Relaxed structures: FeAl2

One point defect at a time was put into FeAl2: Al vacancy (12-fold site); Fe vacancy; Al-on-Fe antisite. The perfect cell has 24 atoms. Its lattice was held, and the atoms relaxed.

FeAl2 (Fd-3m), relaxed in r2SCAN:
{"group": "Fd-3m", "origin": 2, "cell": {"a": 10.827}, "sites": [["Al", "16c", 0, 0, 0], ["Al", "48f", 0.0772, 0.375, 0.875], ["Fe", "32e", 0.0335, 0.0335, 0.2165]]}

A neutral Al vacancy (12-fold site) in FeAl2 (Fd-3m), 24-atom cell, relaxed in r2SCAN:
{"group": "R-3m", "cell": {"a": 7.656, "c": 18.752}, "sites": [["Al", "9d", 0, 0.5, 0.5], ["Al", "18h", 0.0651, 0.5326, 0.1096], ["Al", "18h", 0.0656, 0.5328, 0.36], ["Fe", "6c", 0, 0, 0.2148], ["Fe", "18h", 0.1031, 0.5515, 0.7541]]}

A neutral Al vacancy (12-fold site) in FeAl2 (Fd-3m), 24-atom cell, relaxed in PBEsol:
{"group": "R-3m", "cell": {"a": 7.647, "c": 18.732}, "sites": [["Al", "9d", 0, 0.5, 0.5], ["Al", "18h", 0.0659, 0.5329, 0.3596], ["Al", "18h", 0.0665, 0.5333, 0.1091], ["Fe", "6c", 0, 0, 0.2154], ["Fe", "18h", 0.1032, 0.5516, 0.7542]]}

A neutral Fe vacancy in FeAl2 (Fd-3m), 24-atom cell, spin-polarized, relaxed in r2SCAN:
{"group": "R3m", "cell": {"a": 7.656, "c": 18.752}, "sites": [["Al", "3a", 0, 0, 0.3797], ["Al", "9b", 0.0231, 0.5116, 0.8718], ["Al", "9b", 0.0741, 0.537, 0.732], ["Al", "9b", 0.083, 0.5415, 0.4833], ["Al", "9b", 0.2004, 0.4007, 0.3501], ["Al", "9b", 0.2028, 0.4056, 0.6003], ["Fe", "3a", 0, 0, 0.5858], ["Fe", "9b", 0.0877, 0.5438, 0.1382], ["Fe", "9b", 0.2142, 0.4283, 0.9498]]}

A neutral Fe vacancy in FeAl2 (Fd-3m), 24-atom cell, spin-polarized, relaxed in PBEsol:
{"group": "R3m", "cell": {"a": 7.647, "c": 18.732}, "sites": [["Al", "3a", 0, 0, 0.3758], ["Al", "9b", 0.0146, 0.5073, 0.8741], ["Al", "9b", 0.073, 0.5365, 0.7317], ["Al", "9b", 0.0818, 0.5409, 0.4837], ["Al", "9b", 0.199, 0.398, 0.6011], ["Al", "9b", 0.1997, 0.3995, 0.3488], ["Fe", "3a", 0, 0, 0.59], ["Fe", "9b", 0.0878, 0.5439, 0.1366], ["Fe", "9b", 0.2101, 0.4203, 0.9495]]}

A neutral Al-on-Fe antisite in FeAl2 (Fd-3m), 24-atom cell, relaxed in r2SCAN:
{"group": "R3m", "cell": {"a": 7.656, "c": 18.752}, "sites": [["Al", "3a", 0, 0, 0.176], ["Al", "3a", 0, 0, 0.3703], ["Al", "9b", 0.0522, 0.5261, 0.7318], ["Al", "9b", 0.0778, 0.5389, 0.4839], ["Al", "9b", 0.178, 0.356, 0.21], ["Al", "9b", 0.1992, 0.3984, 0.3496], ["Al", "9b", 0.2008, 0.4015, 0.6013], ["Fe", "3a", 0, 0, 0.5974], ["Fe", "9b", 0.089, 0.5445, 0.1324], ["Fe", "9b", 0.2095, 0.419, 0.9431]]}

A neutral Al-on-Fe antisite in FeAl2 (Fd-3m), 24-atom cell, relaxed in PBEsol:
{"group": "R3m", "cell": {"a": 7.647, "c": 18.732}, "sites": [["Al", "3a", 0, 0, 0.176], ["Al", "3a", 0, 0, 0.3702], ["Al", "9b", 0.0545, 0.5273, 0.7316], ["Al", "9b", 0.0788, 0.5394, 0.4832], ["Al", "9b", 0.1784, 0.3568, 0.2101], ["Al", "9b", 0.2001, 0.4001, 0.3501], ["Al", "9b", 0.2017, 0.4033, 0.6017], ["Fe", "3a", 0, 0, 0.5982], ["Fe", "9b", 0.0883, 0.5442, 0.1322], ["Fe", "9b", 0.2092, 0.4184, 0.943]]}
